Relaxed structures: In4Ga4SSe7

In In4Ga4SSe7, every In atom was replaced by Ag or Tl. Each began in the structure of In4Ga4SSe7, and the atoms and the lattice relaxed within its symmetry.

In4Ga4SSe7 (Pm), relaxed in rev-vdW-DF2 (VASP):
{"group": "Pm", "cell": {"a": 6.754, "b": 3.89, "c": 16.373, "beta": 90.04}, "sites": [["Ga", "1a", 0.1652, 0, 0.5878], ["Ga", "1a", 0.499, 0, 0.0835], ["Ga", "1b", 0.0006, 0.5, 0.0826], ["Ga", "1b", 0.6638, 0.5, 0.4115], ["In", "1a", 0.1696, 0, 0.4269], ["In", "1a", 0.4965, 0, 0.9228], ["In", "1b", 0.0018, 0.5, 0.9216], ["In", "1b", 0.6685, 0.5, 0.5724], ["S", "1a", 0.1667, 0, 0.8488], ["Se", "1a", 0.166, 0, 0.153], ["Se", "1a", 0.8269, 0, 0.3435], ["Se", "1a", 0.8418, 0, 0.657], ["Se", "1b", 0.3268, 0.5, 0.6561], ["Se", "1b", 0.3408, 0.5, 0.3413], ["Se", "1b", 0.6653, 0.5, 0.8388], ["Se", "1b", 0.6675, 0.5, 0.1524]]}

Ag4Ga4SSe7 (Pm), held on the lattice of In4Ga4SSe7, relaxed in rev-vdW-DF2 (VASP):
{"group": "Pm", "cell": {"a": 6.753, "b": 3.891, "c": 16.37, "beta": 90.04}, "sites": [["Ag", "1a", 0.2206, 0, 0.4189], ["Ag", "1a", 0.8104, 0, 0.8864], ["Ag", "1b", 0.2633, 0.5, 0.9338], ["Ag", "1b", 0.3233, 0.5, 0.533], ["Ga", "1a", 0.5479, 0, 0.093], ["Ga", "1a", 0.8042, 0, 0.5769], ["Ga", "1b", 0.0712, 0.5, 0.0713], ["Ga", "1b", 0.584, 0.5, 0.415], ["S", "1a", 0.4991, 0, 0.9578], ["Se", "1a", 0.2126, 0, 0.1556], ["Se", "1a", 0.4687, 0, 0.6198], ["Se", "1a", 0.8137, 0, 0.4216], ["Se", "1b", 0.0004, 0.5, 0.8274], ["Se", "1b", 0.3203, 0.5, 0.3201], ["Se", "1b", 0.7336, 0.5, 0.1481], ["Se", "1b", 0.9932, 0.5, 0.6212]]}
